Relaxed structures: Ge5Si7

One point defect at a time was put into Ge5Si7: Si vacancy (site 3 of 7); Si vacancy (site 6 of 7); Ge vacancy (site 2 of 5). The perfect cell has 24 atoms. Its lattice was held, and the atoms relaxed.

A neutral Si vacancy (site 3 of 7) in Ge5Si7 (Pm), 24-atom cell, relaxed in r2SCAN:
23
Lattice="5.5234 -3.9146 0.0008 -5.5234 -3.9146 -0.0008 -0.0017 3.9146 -11.7494" pbc="T T T"
Ge 0.033 -1.957 -10.132
Si -4.1 -0.036 -9.966
Si 1.423 0.036 -9.965
Si 0.031 1.957 -9.864
Si -1.369 -1.957 -8.089
Si -2.726 0 -8.011
Si 2.797 0 -8.011
Si 4.169 -1.957 -7.896
Si 0.033 -1.957 -6.15
Si 1.392 -3.905 -6.081
Si 1.392 -0.009 -6.081
Si -5.482 -1.957 -5.903
Ge -1.364 -1.957 -4.161
Ge -2.799 -3.921 -4.05
Ge 2.724 -3.908 -4.049
Ge 4.232 -1.957 -3.714
Ge 1.225 -4.121 -2.104
Ge -4.299 -3.709 -2.105
Ge 0.003 -1.957 -2.111
Ge -1.384 -5.872 -0.561
Si -2.804 -3.908 -0.212
Si 2.72 -3.921 -0.211
Ge -1.411 -1.957 -0.086

A neutral Si vacancy (site 3 of 7) in Ge5Si7 (Pm), 24-atom cell, relaxed in PBEsol:
23
Lattice="5.5145 -3.9111 0.0007 -5.5145 -3.9111 -0.0007 -0.0016 3.9111 -11.7417" pbc="T T T"
Ge 0.018 -1.956 -10.135
Si -4.097 -0.034 -9.963
Si 1.417 0.034 -9.962
Si 0.029 1.956 -9.851
Si -1.37 -1.956 -8.088
Si -2.72 0.003 -8.008
Si 2.794 -0.003 -8.008
Si 4.168 -1.956 -7.879
Si 0.035 -1.956 -6.153
Si 1.396 -3.9 -6.074
Si 1.396 -0.011 -6.074
Si -5.469 -1.956 -5.887
Ge -1.361 -1.956 -4.157
Ge -2.784 -3.936 -4.034
Ge 2.73 -3.886 -4.033
Ge 4.301 -1.956 -3.641
Ge 1.173 -4.196 -2.118
Ge -4.341 -3.626 -2.118
Ge 0.033 -1.956 -2.111
Ge -1.374 -5.867 -0.591
Si -2.814 -3.901 -0.229
Si 2.7 -3.921 -0.228
Ge -1.41 -1.956 -0.089

A neutral Si vacancy (site 6 of 7) in Ge5Si7 (Pm), 24-atom cell, relaxed in r2SCAN:
23
Lattice="5.5234 -3.9146 0.0008 -5.5234 -3.9146 -0.0008 -0.0017 3.9146 -11.7494" pbc="T T T"
Si -2.701 0 -11.715
Ge -1.312 -1.969 -11.605
Si 2.805 0 -11.569
Ge -1.312 1.969 -11.605
Si -4.057 0 -9.728
Si 0.106 -1.96 -9.646
Si 1.453 0 -9.609
Si 0.106 1.96 -9.646
Si -2.684 0 -7.772
Si 4.215 -1.967 -7.734
Si -1.308 -1.948 -7.735
Si 2.869 0 -7.671
Si 1.391 -3.915 -5.862
Si 0.043 -5.852 -5.778
Si 0.043 -1.978 -5.778
Ge 1.491 0 -5.614
Ge 2.77 -3.915 -3.881
Ge -1.466 -2.097 -3.872
Ge 4.057 -1.818 -3.871
Ge -3.896 -3.915 -2.157
Ge 0.044 -5.904 -1.933
Ge 0.044 -1.925 -1.933
Ge 1.434 -3.915 -1.82

A neutral Si vacancy (site 6 of 7) in Ge5Si7 (Pm), 24-atom cell, relaxed in PBEsol:
23
Lattice="5.5145 -3.9111 0.0007 -5.5145 -3.9111 -0.0007 -0.0016 3.9111 -11.7417" pbc="T T T"
Ge -1.298 -1.967 -11.608
Ge -1.298 1.967 -11.608
Si 2.804 0 -11.545
Si -4.04 0 -9.754
Si 0.11 -1.959 -9.633
Si 1.457 0 -9.572
Si 0.11 1.959 -9.633
Si -2.676 0 -7.78
Si 4.212 -1.963 -7.713
Si -1.302 -1.948 -7.714
Si 2.854 0 -7.609
Si 1.4 -3.911 -5.854
Si 0.031 -5.83 -5.74
Si 0.031 -1.992 -5.74
Ge 1.476 0 -5.512
Ge 2.822 -3.911 -3.881
Ge -1.532 -2.218 -3.861
Ge 3.983 -1.693 -3.86
Ge -3.858 -3.911 -2.292
Ge 0.047 -5.9 -1.963
Ge 0.047 -1.922 -1.963
Ge 1.451 -3.911 -1.822
Si -2.696 -3.911 -0.029

A neutral Ge vacancy (site 2 of 5) in Ge5Si7 (Pm), 24-atom cell, relaxed in r2SCAN:
23
Lattice="5.5234 -3.9146 0.0008 -5.5234 -3.9146 -0.0008 -0.0017 3.9146 -11.7494" pbc="T T T"
Si -2.766 -0.003 -11.664
Si 2.757 0.003 -11.663
Ge -1.388 1.957 -11.577
Si 0.078 -1.957 -9.762
Si -4.088 -0.005 -9.685
Si 1.435 0.005 -9.685
Si 0.076 1.957 -9.626
Si -1.318 -1.957 -7.816
Si -2.669 0.006 -7.764
Si 2.855 -0.006 -7.763
Si 4.226 -1.957 -7.677
Si 0.088 -1.957 -5.888
Si 1.458 -3.898 -5.841
Si 1.458 -0.017 -5.841
Si -5.398 -1.957 -5.732
Ge -1.333 -1.957 -3.918
Ge -2.708 -3.963 -3.818
Ge 2.816 -3.866 -3.817
Ge -1.089 -5.872 -3.541
Ge 1.31 -4.031 -1.87
Ge -4.213 -3.798 -1.871
Ge -0.001 -1.957 -1.862
Ge -1.307 -5.872 -0.069

A neutral Ge vacancy (site 2 of 5) in Ge5Si7 (Pm), 24-atom cell, relaxed in PBEsol:
23
Lattice="5.5145 -3.9111 0.0007 -5.5145 -3.9111 -0.0007 -0.0016 3.9111 -11.7417" pbc="T T T"
Si -2.779 0.015 -11.695
Si 2.735 -0.015 -11.695
Ge -1.37 1.956 -11.578
Si 0.071 -1.956 -9.815
Si -4.075 -0.004 -9.693
Si 1.44 0.004 -9.692
Si 0.078 1.956 -9.604
Si -1.307 -1.956 -7.84
Si -2.659 0.006 -7.761
Si 2.855 -0.006 -7.76
Si 4.23 -1.956 -7.634
Si 0.096 -1.956 -5.901
Si 1.467 -3.895 -5.825
Si 1.467 -0.017 -5.825
Si -5.388 -1.956 -5.662
Ge -1.315 -1.956 -3.916
Ge -2.7 -3.963 -3.786
Ge 2.815 -3.859 -3.785
Ge -1.056 -5.867 -3.396
Ge 1.236 -4.154 -1.884
Ge -4.279 -3.669 -1.884
Ge 0.059 -1.956 -1.865
Ge -1.326 -5.867 -0.161
